Relaxed structures: U3Ru2NiAl3

In U3Ru2NiAl3, every Ru atom was replaced by Fe or Os. Each began in the structure of U3Ru2NiAl3, and the atoms and the lattice relaxed within its symmetry.

U3Ru2NiAl3 (P-62m), spin-polarized, relaxed in PBEsol:
{"group": "P-62m", "cell": {"a": 6.76, "c": 3.944}, "sites": [["Al", "3f", 0, 0.7681, 0], ["Ni", "1b", 0, 0, 0.5], ["Ru", "2c", "1/3", "2/3", 0], ["U", "3g", 0, 0.42, 0.5]]}

U3Ru2NiAl3 (P-62m), spin-polarized, relaxed in r2SCAN (doubtful):
{"group": "P-62m", "cell": {"a": 6.905, "c": 3.961}, "sites": [["Al", "3f", 0, 0.7724, 0], ["Ni", "1b", 0, 0, 0.5], ["Ru", "2c", "1/3", "2/3", 0], ["U", "3g", 0, 0.428, 0.5]]}

U3Os2NiAl3 (P-62m), spin-polarized, relaxed in r2SCAN (doubtful):
{"group": "P-62m", "cell": {"a": 6.902, "c": 3.984}, "sites": [["Al", "3f", 0, 0.7709, 0], ["Ni", "1b", 0, 0, 0.5], ["Os", "2c", "1/3", "2/3", 0], ["U", "3g", 0, 0.427, 0.5]]}
